HgGe4S5 (I4/mmm)

This crystal was derived from PbSn4S5 (I4/mmm; itself made from PbSn4Te5 by substitution) by replacing Sn by Ge, then replacing Pb by Hg.

Method
PBEsol: plane-wave DFT (VASP), gave the structure
PET-OMat-S: machine-learned potential, relaxed for itself
r2SCAN: meta-GGA DFT (VASP), relaxed for itself

Computing times, on virtual CPUs of a shared server
Method | k-points | One run
PBEsol (VASP) | 8×8×8 | 3.8 min on 2 CPUs
r2SCAN (VASP) | 8×8×8 | 3.5 min on 6 CPUs
PET-OMat-S | n/a | under 1 s on 1 CPU
One run is the wall time to compute the 10-atom cell from scratch, at fixed geometry with those k-points, plus any analysis of its bands, orbitals and charges, which differs between methods.

A machine-learned potential finds that this structure, once disturbed, distorts and gains at least 39 meV per atom. The density of states is a broadened average over interpolated bands, and can be 20% or more from the value at the Fermi level itself. The formation energy's elemental references include the S8 molecule.

Properties
Formation energy (eV/atom): PBEsol gives −0.234, PET-OMat-S gives −0.171
Volume per atom (Å³): PBEsol gives 19.41, PET-OMat-S gives 21.26, r2SCAN gives 20.61
Density of states at E_F (states/eV per atom): PBEsol gives 0.16, r2SCAN gives 0.14

It has no band gap in PBEsol. Local-orbital vdW-DF-C09 in the program SIESTA disagrees on the formation energy, giving −0.553 eV/atom.

Stability
At 0 K, PET-OMat-S finds it unstable, with imaginary vibration at the zone centre (down to 117i cm⁻¹).

Structure
data_HgGe4S5
_symmetry_space_group_name_H-M 'I4/mmm'
_symmetry_Int_Tables_number 139
_cell_length_a 3.765
_cell_length_b 3.765
_cell_length_c 27.38
_cell_angle_alpha 90
_cell_angle_beta 90
_cell_angle_gamma 90
loop_
_atom_site_label
_atom_site_fract_x
_atom_site_fract_y
_atom_site_fract_z
S1 0 0 0.1067
S2 0 0 0.5
S3 0 0 0.3024
Ge1 0 0 0.3968
Ge2 0 0 0.198
Hg1 0 0 0